Trigonal Na4PtPd from first principles

This crystal was built from K4PtPd (R-3m; itself made from K2Pt by substitution) by replacing K by Na.

The geometry is from PBEsol (420 eV cutoff) under symmetry constraints. Values from the machine-learned potential PET-OMat-S follow a separate relaxation.

Computing times, on virtual CPUs of a shared Intel Xeon (Granite Rapids) server
Method | k-points | One run
PBEsol | 7×7×7 | 51 s on 1 CPU
PET-OMat-S | n/a | under 1 s on 1 CPU
One run is the wall time to compute the 6-atom cell from scratch, at fixed geometry with those k-points, plus any analysis of its bands, orbitals and charges, which differs between methods.

{"space_group": "R-3m (No. 166, hexagonal axes)", "abc_angstrom": [4.781, 4.781, 23.378], "angles": [90, 90, 120], "sites": [["Na", "6c", 0, 0, 0.1236], ["Na", "6c", 0, 0, 0.3734], ["Pd", "3b", 0, 0, 0.5], ["Pt", "3a", 0, 0, 0]]}

Property | PBEsol | PET-OMat-S
Formation energy (eV/atom) | 0.201 | 0.048
Volume per atom (Å³) | 25.72 | 27.02
Bulk modulus (GPa) | 22 | 21
Highest TO phonon at Γ (cm⁻¹) | 179 | 171

It has no band gap in PBEsol. The hybrid PBEsol0 in a DFT program has no result, as its electronic state failed the program's own checks.

At 0 K, PBEsol finds no imaginary vibration at the zone centre. In PBEsol it is unstable against its elements.